Relaxed structures: Co4Cu3

Films of Co4Cu3 with (11-20) faces were cut to different thicknesses. Each has the bulk's composition, and bare surfaces. Indices refer to the conventional cell of the ordered crystal (R-3m). On the cubic axes of the simpler crystal in which Co and Cu aren't told apart, (11-20) is of the type {110}. The in-plane lattice was held at the bulk's, and all atoms relaxed.

The (11-20) surface of Co4Cu3 (R-3m), 3.7 Å film, spin-polarized, relaxed in r2SCAN:
21
Lattice="14.4947 0.0069 0 -0.4287 4.286 0 0 0 15.4734" pbc="T T F"
Cu 7.247 0.003 6.516
Cu 13.375 0.631 6.51
Cu 0.691 3.662 6.51
Co 4.992 1.201 6.637
Co 11.158 1.852 6.639
Co 2.908 2.441 6.639
Co 9.074 3.092 6.637
Co 3.08 0.323 7.737
Co 9.224 0.961 7.737
Cu 0.848 1.501 7.737
Cu 7.033 2.146 7.737
Cu 13.218 2.792 7.737
Co 4.842 3.332 7.737
Co 10.986 3.969 7.737
Co 4.992 1.201 8.836
Co 11.158 1.852 8.835
Co 2.908 2.441 8.835
Co 9.074 3.092 8.836
Cu 7.247 0.003 8.958
Cu 13.375 0.631 8.963
Cu 0.691 3.662 8.963

The (11-20) surface of Co4Cu3 (R-3m), 3.7 Å film, spin-polarized, relaxed in PBEsol:
21
Lattice="14.3467 0 0 -0.4264 4.2627 0 0 0 15.4734" pbc="T T F"
Cu 7.173 0 6.528
Cu 13.217 0.607 6.519
Cu 0.703 3.655 6.519
Co 4.946 1.225 6.629
Co 11.033 1.865 6.632
Co 2.887 2.398 6.632
Co 8.974 3.038 6.629
Co 3.096 0.316 7.737
Co 9.164 0.941 7.737
Cu 0.847 1.499 7.737
Cu 6.96 2.131 7.737
Cu 13.073 2.764 7.737
Co 4.756 3.322 7.737
Co 10.825 3.947 7.737
Co 4.946 1.225 8.844
Co 11.033 1.865 8.841
Co 2.887 2.398 8.841
Co 8.974 3.038 8.844
Cu 7.173 0 8.945
Cu 13.217 0.607 8.954
Cu 0.703 3.655 8.954

The (11-20) surface of Co4Cu3 (R-3m), 4.9 Å film, spin-polarized, relaxed in r2SCAN:
28
Lattice="14.4947 0.0069 0 -0.4287 4.286 0 0 0 16.71" pbc="T T F"
Cu 13.373 0.621 6.532
Cu 0.693 3.672 6.532
Cu 7.247 0.003 6.557
Co 4.983 1.208 6.66
Co 11.132 1.855 6.659
Co 2.934 2.438 6.659
Co 9.083 3.085 6.66
Co 3.105 0.296 7.689
Co 9.26 0.944 7.692
Cu 0.871 1.513 7.661
Cu 7.033 2.146 7.664
Cu 13.195 2.78 7.661
Co 4.806 3.349 7.692
Co 10.961 3.997 7.689
Cu 7.247 0.003 9.046
Cu 13.41 0.637 9.049
Co 5.021 1.206 9.018
Co 11.175 1.854 9.021
Co 2.891 2.439 9.021
Co 9.045 3.087 9.018
Cu 0.656 3.656 9.049
Co 9.298 0.942 10.05
Co 4.768 3.351 10.05
Co 3.149 0.295 10.051
Co 10.917 3.998 10.051
Cu 0.907 1.529 10.178
Cu 7.033 2.146 10.153
Cu 13.159 2.764 10.178

The (11-20) surface of Co4Cu3 (R-3m), 4.9 Å film, spin-polarized, relaxed in PBEsol:
28
Lattice="14.3467 0 0 -0.4264 4.2627 0 0 0 16.71" pbc="T T F"
Cu 7.173 0 6.543
Cu 13.219 0.615 6.531
Cu 0.702 3.647 6.531
Co 4.947 1.219 6.67
Co 11.021 1.856 6.666
Co 2.899 2.407 6.666
Co 8.974 3.044 6.67
Co 3.089 0.291 7.694
Co 9.168 0.925 7.689
Cu 0.869 1.497 7.669
Cu 6.96 2.131 7.675
Cu 13.052 2.765 7.669
Co 4.753 3.338 7.689
Co 10.831 3.972 7.694
Cu 7.173 0 9.035
Cu 13.265 0.634 9.041
Co 4.966 1.207 9.021
Co 11.045 1.841 9.016
Co 2.876 2.422 9.016
Co 8.955 3.056 9.021
Cu 0.655 3.629 9.041
Co 3.112 0.275 10.044
Co 9.187 0.913 10.04
Co 4.733 3.35 10.04
Co 10.808 3.987 10.044
Cu 0.915 1.516 10.179
Cu 6.96 2.131 10.167
Cu 13.006 2.747 10.179

The (11-20) surface of Co4Cu3 (R-3m), 6.2 Å film, spin-polarized, relaxed in r2SCAN:
35
Lattice="14.4947 0.0069 0 -0.4287 4.286 0 0 0 17.9467" pbc="T T F"
Cu 7.247 0.003 6.532
Cu 13.38 0.609 6.508
Cu 0.686 3.684 6.508
Co 4.974 1.177 6.644
Co 11.128 1.817 6.633
Co 2.938 2.476 6.633
Co 9.092 3.116 6.644
Co 3.1 0.318 7.718
Co 9.251 0.951 7.714
Cu 0.878 1.523 7.668
Cu 7.033 2.146 7.671
Cu 13.188 2.77 7.668
Co 4.815 3.342 7.714
Co 10.966 3.975 7.718
Cu 7.247 0.003 8.973
Cu 13.401 0.641 8.973
Co 5.012 1.223 8.973
Co 11.164 1.85 8.973
Co 2.902 2.442 8.973
Co 9.054 3.069 8.973
Cu 0.665 3.652 8.973
Co 3.1 0.318 10.229
Co 9.251 0.951 10.233
Co 4.815 3.342 10.233
Co 10.966 3.975 10.229
Cu 0.878 1.523 10.279
Cu 7.033 2.146 10.276
Cu 13.188 2.77 10.279
Co 4.974 1.177 11.302
Co 11.128 1.817 11.314
Co 2.938 2.476 11.314
Co 9.092 3.116 11.302
Cu 7.247 0.003 11.414
Cu 13.38 0.609 11.439
Cu 0.686 3.684 11.439

The (11-20) surface of Co4Cu3 (R-3m), 6.2 Å film, spin-polarized, relaxed in PBEsol:
35
Lattice="14.3467 0 0 -0.4264 4.2627 0 0 0 17.9467" pbc="T T F"
Cu 7.173 0 6.533
Cu 13.213 0.604 6.516
Cu 0.708 3.659 6.516
Co 4.949 1.216 6.648
Co 8.972 3.047 6.648
Co 11.017 1.85 6.651
Co 2.903 2.413 6.651
Co 3.11 0.307 7.716
Co 9.178 0.928 7.715
Cu 0.868 1.504 7.678
Cu 6.96 2.131 7.689
Cu 13.053 2.759 7.678
Co 4.742 3.335 7.715
Co 10.811 3.956 7.716
Cu 7.173 0 8.973
Cu 13.242 0.624 8.973
Co 4.955 1.212 8.973
Co 11.039 1.845 8.973
Co 2.881 2.418 8.973
Co 8.965 3.051 8.973
Cu 0.678 3.638 8.973
Co 3.11 0.307 10.23
Co 9.178 0.928 10.232
Co 4.742 3.335 10.232
Co 10.811 3.956 10.23
Cu 0.868 1.504 10.269
Cu 6.96 2.131 10.257
Cu 13.053 2.759 10.269
Co 4.949 1.216 11.298
Co 11.017 1.85 11.296
Co 2.903 2.413 11.296
Co 8.972 3.047 11.298
Cu 7.173 0 11.414
Cu 13.213 0.604 11.431
Cu 0.708 3.659 11.431
